Trigonal LiAgSb2O6 from first principles

This crystal was derived from AgTaO3 (R-3c) by replacing 50% of the Ag by Li in an ordered pattern, then replacing Ta by Sb.

We optimised the atoms and lattice with plane-wave PBEsol in VASP, keeping the symmetry. We then ran the hybrid HSE06@PBE (GPAW) on the result. For comparison we relaxed it with the machine-learned potential MACE-MPA-0.

Computing times, on virtual CPUs of a shared server
Method | k-points | One run
PBEsol (VASP) | 6×6×6 | not given
r2SCAN (VASP) | 6×6×6 | not given
HSE06@PBE (GPAW) | 3×3×3 | 2.1 min on 2 CPUs
MACE-MPA-0 | n/a | under 1 s on 1 CPU
One run is the wall time to compute the 10-atom cell from scratch, at fixed geometry with those k-points, plus any analysis of its bands, orbitals and charges, which differs between methods.

The HSE06@PBE k-mesh misses a band edge, which was reached by a step of 0.19 eV along the PBEsol bands.

The crystal is trigonal (R32). Its primitive cell in JSON:
{"lattice_angstrom": [[2.6959, 1.5565, 4.5103], [-2.6959, 1.5565, 4.5103], [0.0, -3.1129, 4.5103]], "species": ["O", "O", "O", "O", "O", "O", "Li", "Ag", "Sb", "Sb"], "fractional": [[0.3421, 0.1579, 0.75], [0.1579, 0.75, 0.3421], [0.75, 0.3421, 0.1579], [0.6288, 0.8712, 0.25], [0.25, 0.6288, 0.8712], [0.8712, 0.25, 0.6288], [0.25, 0.25, 0.25], [0.75, 0.75, 0.75], [0.502, 0.502, 0.502], [0.998, 0.998, 0.998]]}

Li has 3 O at 2.04 Å; Ag has 3 O at 2.20 Å; Sb has 6 O at 2.00 to 2.01 Å.

Method | Band gap (eV) | Formation energy (eV/atom) | Volume per atom (Å³) | Bulk modulus (GPa)
PBEsol | 0.05 | −1.355 | 11.36 | n/a
HSE06@PBE | 1.32 | n/a | n/a | n/a
MACE-MPA-0 | n/a | −1.401 | 11.83 | 145

The PBEsol gap is so narrow that the bands may be crossed or inverted.

At 0 K, MACE-MPA-0 finds it unstable, with imaginary vibration at the zone centre (down to 174i cm⁻¹).